Relaxed structures: RbK2ScCl6

A uniaxial stress strained RbK2ScCl6 along [11-20]. Positive strain is tensile. Indices refer to the conventional cell of the ordered crystal (R-3). The atoms and the rest of the lattice relaxed, so that the only stress is the imposed one.

RbK2ScCl6 (R-3), relaxed in r2SCAN (our DFT code):
{"group": "R-3", "cell": {"a": 7.852, "c": 18.049}, "sites": [["Cl", "18f", 0.0244, 0.2704, 0.5807], ["K", "6c", 0, 0, 0.2788], ["Rb", "3a", 0, 0, 0], ["Sc", "3b", 0, 0, 0.5]]}

RbK2ScCl6 (R-3), relaxed in r2SCAN+D3(BJ) (our DFT code):
{"group": "R-3", "cell": {"a": 7.806, "c": 17.772}, "sites": [["Cl", "18f", 0.0254, 0.2723, 0.5813], ["K", "6c", 0, 0, 0.276], ["Rb", "3a", 0, 0, 0], ["Sc", "3b", 0, 0, 0.5]]}

RbK2ScCl6 (R-3), +0.5% uniaxial strain along [11-20], relaxed in r2SCAN (our DFT code):
{"group": "P-1", "cell": {"a": 7.508, "b": 7.535, "c": 7.548, "alpha": 63.11, "beta": 62.83, "gamma": 62.89}, "sites": [["Cl", "2i", 0.1728, 0.3945, 0.6892], ["Cl", "2i", 0.3088, 0.827, 0.6049], ["Cl", "2i", 0.3953, 0.688, 0.1743], ["K", "2i", 0.279, 0.2774, 0.2793], ["Rb", "1a", 0, 0, 0], ["Sc", "1h", 0.5, 0.5, 0.5]]}

RbK2ScCl6 (R-3), +0.5% uniaxial strain along [11-20], relaxed in PBEsol (our DFT code):
{"group": "P-1", "cell": {"a": 7.461, "b": 7.484, "c": 7.495, "alpha": 62.93, "beta": 62.65, "gamma": 62.7}, "sites": [["Cl", "2i", 0.1722, 0.3955, 0.6895], ["Cl", "2i", 0.3091, 0.8277, 0.604], ["Cl", "2i", 0.396, 0.6881, 0.1737], ["K", "2i", 0.2806, 0.2792, 0.2808], ["Rb", "1a", 0, 0, 0], ["Sc", "1h", 0.5, 0.5, 0.5]]}

RbK2ScCl6 (R-3), +0.5% uniaxial strain along [11-20], relaxed in r2SCAN+D3(BJ) (our DFT code):
{"group": "P-1", "cell": {"a": 7.414, "b": 7.446, "c": 7.46, "alpha": 63.53, "beta": 63.25, "gamma": 63.31}, "sites": [["Cl", "2i", 0.1713, 0.3927, 0.6902], ["Cl", "2i", 0.3072, 0.8284, 0.6065], ["Cl", "2i", 0.3938, 0.689, 0.1728], ["K", "2i", 0.2762, 0.2745, 0.2766], ["Rb", "1a", 0, 0, 0], ["Sc", "1h", 0.5, 0.5, 0.5]]}

RbK2ScCl6 (R-3), +0.5% uniaxial strain along [11-20], relaxed in LDA (SIESTA):
{"group": "P-1", "cell": {"a": 7.21, "b": 7.252, "c": 7.261, "alpha": 64.11, "beta": 63.87, "gamma": 63.92}, "sites": [["Cl", "2i", 0.1681, 0.3927, 0.6879], ["Cl", "2i", 0.3088, 0.8316, 0.6059], ["Cl", "2i", 0.3943, 0.6866, 0.1694], ["K", "2i", 0.2756, 0.2739, 0.2761], ["Rb", "1a", 0, 0, 0], ["Sc", "1h", 0.5, 0.5, 0.5]]}

RbK2ScCl6 (R-3), +1% uniaxial strain along [11-20], relaxed in r2SCAN (our DFT code):
{"group": "P-1", "cell": {"a": 7.483, "b": 7.534, "c": 7.559, "alpha": 63.41, "beta": 62.85, "gamma": 62.97}, "sites": [["Cl", "2i", 0.1724, 0.3941, 0.6886], ["Cl", "2i", 0.3076, 0.8273, 0.6048], ["Cl", "2i", 0.3956, 0.6863, 0.1752], ["K", "2i", 0.279, 0.2761, 0.2796], ["Rb", "1a", 0, 0, 0], ["Sc", "1h", 0.5, 0.5, 0.5]]}

RbK2ScCl6 (R-3), +1% uniaxial strain along [11-20], relaxed in PBEsol (our DFT code):
{"group": "P-1", "cell": {"a": 7.441, "b": 7.485, "c": 7.507, "alpha": 63.22, "beta": 62.66, "gamma": 62.76}, "sites": [["Cl", "2i", 0.1718, 0.3951, 0.6891], ["Cl", "2i", 0.3081, 0.828, 0.6039], ["Cl", "2i", 0.3962, 0.6864, 0.1747], ["K", "2i", 0.2807, 0.2781, 0.2811], ["Rb", "1a", 0, 0, 0], ["Sc", "1h", 0.5, 0.5, 0.5]]}

RbK2ScCl6 (R-3), +1% uniaxial strain along [11-20], relaxed in r2SCAN+D3(BJ) (our DFT code):
{"group": "P-1", "cell": {"a": 7.384, "b": 7.447, "c": 7.473, "alpha": 63.82, "beta": 63.29, "gamma": 63.41}, "sites": [["Cl", "2i", 0.1709, 0.392, 0.6893], ["Cl", "2i", 0.3055, 0.8286, 0.6064], ["Cl", "2i", 0.3943, 0.6872, 0.1736], ["K", "2i", 0.2763, 0.273, 0.277], ["Rb", "1a", 0, 0, 0], ["Sc", "1h", 0.5, 0.5, 0.5]]}

RbK2ScCl6 (R-3), +1% uniaxial strain along [11-20], relaxed in LDA (SIESTA):
{"group": "P-1", "cell": {"a": 7.174, "b": 7.257, "c": 7.276, "alpha": 64.36, "beta": 63.89, "gamma": 64.0}, "sites": [["Cl", "2i", 0.1675, 0.3917, 0.687], ["Cl", "2i", 0.3065, 0.8318, 0.6057], ["Cl", "2i", 0.3949, 0.6845, 0.1701], ["K", "2i", 0.2756, 0.2723, 0.2767], ["Rb", "1a", 0, 0, 0], ["Sc", "1h", 0.5, 0.5, 0.5]]}

RbK2ScCl6 (R-3), +1.5% uniaxial strain along [11-20], relaxed in r2SCAN (our DFT code):
{"group": "P-1", "cell": {"a": 7.46, "b": 7.535, "c": 7.574, "alpha": 63.68, "beta": 62.86, "gamma": 63.04}, "sites": [["Cl", "2i", 0.1719, 0.3936, 0.688], ["Cl", "2i", 0.3063, 0.8275, 0.6048], ["Cl", "2i", 0.396, 0.6847, 0.1762], ["K", "2i", 0.2792, 0.275, 0.2801], ["Rb", "1a", 0, 0, 0], ["Sc", "1h", 0.5, 0.5, 0.5]]}

RbK2ScCl6 (R-3), +1.5% uniaxial strain along [11-20], relaxed in PBEsol (our DFT code):
{"group": "P-1", "cell": {"a": 7.421, "b": 7.486, "c": 7.52, "alpha": 63.5, "beta": 62.65, "gamma": 62.81}, "sites": [["Cl", "2i", 0.1714, 0.3948, 0.6887], ["Cl", "2i", 0.3071, 0.8283, 0.6038], ["Cl", "2i", 0.3965, 0.6848, 0.1758], ["K", "2i", 0.281, 0.2771, 0.2816], ["Rb", "1a", 0, 0, 0], ["Sc", "1h", 0.5, 0.5, 0.5]]}

RbK2ScCl6 (R-3), +1.5% uniaxial strain along [11-20], relaxed in r2SCAN+D3(BJ) (our DFT code):
{"group": "P-1", "cell": {"a": 7.356, "b": 7.45, "c": 7.491, "alpha": 64.07, "beta": 63.28, "gamma": 63.46}, "sites": [["Cl", "2i", 0.1704, 0.3913, 0.6884], ["Cl", "2i", 0.3037, 0.8288, 0.6063], ["Cl", "2i", 0.3949, 0.6855, 0.1745], ["K", "2i", 0.2765, 0.2716, 0.2776], ["Rb", "1a", 0, 0, 0], ["Sc", "1h", 0.5, 0.5, 0.5]]}

RbK2ScCl6 (R-3), +1.5% uniaxial strain along [11-20], relaxed in LDA (SIESTA):
{"group": "P-1", "cell": {"a": 7.141, "b": 7.261, "c": 7.298, "alpha": 64.6, "beta": 63.89, "gamma": 64.05}, "sites": [["Cl", "2i", 0.167, 0.3905, 0.6857], ["Cl", "2i", 0.3039, 0.8319, 0.6057], ["Cl", "2i", 0.3957, 0.6827, 0.171], ["K", "2i", 0.2759, 0.2708, 0.2772], ["Rb", "1a", 0, 0, 0], ["Sc", "1h", 0.5, 0.5, 0.5]]}

RbK2ScCl6 (R-3), +1.5% uniaxial strain along [11-20], other dimensions held, relaxed in r2SCAN (our DFT code):
{"group": "P-1", "cell": {"a": 7.53, "b": 7.561, "c": 7.561, "alpha": 63.62, "beta": 62.98, "gamma": 62.98}, "sites": [["Cl", "2i", 0.1736, 0.3954, 0.6889], ["Cl", "2i", 0.31, 0.8272, 0.6038], ["Cl", "2i", 0.3953, 0.6848, 0.176], ["K", "2i", 0.2794, 0.2773, 0.2798], ["Rb", "1a", 0, 0, 0], ["Sc", "1h", 0.5, 0.5, 0.5]]}

RbK2ScCl6 (R-3), +1.5% uniaxial strain along [11-20], other dimensions held, relaxed in PBEsol (our DFT code):
{"group": "P-1", "cell": {"a": 7.482, "b": 7.513, "c": 7.513, "alpha": 63.41, "beta": 62.77, "gamma": 62.77}, "sites": [["Cl", "2i", 0.1729, 0.3963, 0.689], ["Cl", "2i", 0.31, 0.8278, 0.603], ["Cl", "2i", 0.3962, 0.6849, 0.1754], ["K", "2i", 0.281, 0.2791, 0.2815], ["Rb", "1a", 0, 0, 0], ["Sc", "1h", 0.5, 0.5, 0.5]]}

RbK2ScCl6 (R-3), +1.5% uniaxial strain along [11-20], other dimensions held, relaxed in r2SCAN+D3(BJ) (our DFT code):
{"group": "P-1", "cell": {"a": 7.44, "b": 7.471, "c": 7.471, "alpha": 64.07, "beta": 63.42, "gamma": 63.42}, "sites": [["Cl", "2i", 0.1722, 0.3936, 0.6902], ["Cl", "2i", 0.3088, 0.8288, 0.6053], ["Cl", "2i", 0.3935, 0.6858, 0.1746], ["K", "2i", 0.2767, 0.2744, 0.277], ["Rb", "1a", 0, 0, 0], ["Sc", "1h", 0.5, 0.5, 0.5]]}

RbK2ScCl6 (R-3), +1.5% uniaxial strain along [11-20], other dimensions held, relaxed in LDA (SIESTA):
{"group": "P-1", "cell": {"a": 7.243, "b": 7.274, "c": 7.274, "alpha": 64.65, "beta": 64.0, "gamma": 64.0}, "sites": [["Cl", "2i", 0.1689, 0.3938, 0.6883], ["Cl", "2i", 0.3109, 0.8322, 0.6047], ["Cl", "2i", 0.3939, 0.6837, 0.1713], ["K", "2i", 0.2763, 0.274, 0.2764], ["Rb", "1a", 0, 0, 0], ["Sc", "1h", 0.5, 0.5, 0.5]]}
